Relaxed structures: Ir

Films of Ir with (311) faces were cut to different thicknesses. Each has the bulk's composition, and bare surfaces. The in-plane lattice was held at the bulk's, and all atoms relaxed.

The (311) surface of Ir (Fm-3m), 3.5 Å film, relaxed in r2SCAN (our DFT code):
3
Lattice="2.7182 0 0 -1.3591 4.5076 0 0 0 15.3096" pbc="T T F"
Ir 0 2.333 6.639
Ir 1.359 0.41 7.655
Ir 1.359 2.994 8.67

The (311) surface of Ir (Fm-3m), 3.5 Å film, relaxed in PBEsol (our DFT code):
3
Lattice="2.7083 0 0 -1.3541 4.4912 0 0 0 15.3096" pbc="T T F"
Ir 0 2.338 6.631
Ir 1.354 0.408 7.655
Ir 1.354 2.97 8.678

The (311) surface of Ir (Fm-3m), 3.5 Å film, relaxed in LDA (SIESTA):
3
Lattice="2.69 0 0 -1.345 4.4609 0 0 0 15.3096" pbc="T T F"
Ir 0 2.331 6.632
Ir 1.345 0.406 7.655
Ir 1.345 2.941 8.677

The (311) surface of Ir (Fm-3m), 6.9 Å film, relaxed in r2SCAN (our DFT code):
6
Lattice="2.7182 0 0 -1.3591 4.5076 0 0 0 18.7741" pbc="T T F"
Ir 0 2.414 6.704
Ir 1.359 0.388 7.574
Ir 1.359 2.898 8.871
Ir 0 0.79 9.904
Ir 0 3.3 11.2
Ir 1.359 1.274 12.07

The (311) surface of Ir (Fm-3m), 6.9 Å film, relaxed in PBEsol (our DFT code):
6
Lattice="2.7083 0 0 -1.3541 4.4912 0 0 0 18.7741" pbc="T T F"
Ir 0 2.41 6.703
Ir 1.354 0.387 7.584
Ir 1.354 2.883 8.872
Ir 0 0.791 9.902
Ir 0 3.288 11.19
Ir 1.354 1.264 12.071

The (311) surface of Ir (Fm-3m), 6.9 Å film, relaxed in LDA (SIESTA):
6
Lattice="2.69 0 0 -1.345 4.4609 0 0 0 18.7741" pbc="T T F"
Ir 0 2.392 6.731
Ir 1.345 0.374 7.581
Ir 1.345 2.862 8.891
Ir 0 0.788 9.883
Ir 0 3.275 11.193
Ir 1.345 1.258 12.044

The (311) surface of Ir (Fm-3m), 10.4 Å film, relaxed in r2SCAN (our DFT code):
9
Lattice="2.7182 0 0 -1.3591 4.5076 0 0 0 22.2385" pbc="T T F"
Ir 0 2.401 6.654
Ir 1.359 0.39 7.591
Ir 1.359 2.895 8.821
Ir 0 0.818 9.979
Ir 0 3.278 11.119
Ir 1.359 1.231 12.26
Ir 1.359 3.662 13.418
Ir 0 1.659 14.648
Ir 0 4.155 15.584

The (311) surface of Ir (Fm-3m), 10.4 Å film, relaxed in PBEsol (our DFT code):
9
Lattice="2.7083 0 0 -1.3541 4.4912 0 0 0 22.2385" pbc="T T F"
Ir 0 2.396 6.665
Ir 1.354 0.387 7.605
Ir 1.354 2.882 8.833
Ir 0 0.816 9.977
Ir 0 3.266 11.119
Ir 1.354 1.225 12.262
Ir 1.354 3.65 13.405
Ir 0 1.654 14.633
Ir 0 4.136 15.574

The (311) surface of Ir (Fm-3m), 10.4 Å film, relaxed in LDA (SIESTA):
9
Lattice="2.69 0 0 -1.345 4.4609 0 0 0 22.2385" pbc="T T F"
Ir 0 2.383 6.696
Ir 1.345 0.382 7.626
Ir 1.345 2.864 8.852
Ir 0 0.811 9.981
Ir 0 3.244 11.119
Ir 1.345 1.217 12.258
Ir 1.345 3.625 13.386
Ir 0 1.646 14.613
Ir 0 4.106 15.542

The (311) surface of Ir (Fm-3m), 13.9 Å film, relaxed in r2SCAN (our DFT code):
12
Lattice="2.7182 0 0 -1.3591 4.5076 0 0 0 25.703" pbc="T T F"
Ir 0 2.405 6.664
Ir 1.359 0.384 7.559
Ir 1.359 2.901 8.833
Ir 0 0.82 9.951
Ir 0 3.28 11.116
Ir 1.359 1.232 12.247
Ir 1.359 3.685 13.456
Ir 0 1.637 14.587
Ir 0 4.097 15.752
Ir 1.359 2.016 16.87
Ir 0 0.026 18.144
Ir 0 2.512 19.039

The (311) surface of Ir (Fm-3m), 13.9 Å film, relaxed in PBEsol (our DFT code):
12
Lattice="2.7083 0 0 -1.3541 4.4912 0 0 0 25.703" pbc="T T F"
Ir 0 2.4 6.678
Ir 1.354 0.382 7.584
Ir 1.354 2.887 8.849
Ir 0 0.818 9.957
Ir 0 3.269 11.123
Ir 1.354 1.227 12.252
Ir 1.354 3.673 13.451
Ir 0 1.631 14.58
Ir 0 4.081 15.746
Ir 1.354 2.012 16.854
Ir 0 0.026 18.119
Ir 0 2.499 19.025

The (311) surface of Ir (Fm-3m), 13.9 Å film, relaxed in LDA (SIESTA):
12
Lattice="2.69 0 0 -1.345 4.4609 0 0 0 25.703" pbc="T T F"
Ir 0 2.384 6.721
Ir 1.345 0.375 7.616
Ir 1.345 2.867 8.881
Ir 0 0.813 9.971
Ir 0 3.247 11.139
Ir 1.345 1.217 12.254
Ir 1.345 3.649 13.449
Ir 0 1.619 14.564
Ir 0 4.053 15.732
Ir 1.345 2 16.822
Ir 0 0.031 18.087
Ir 0 2.482 18.982
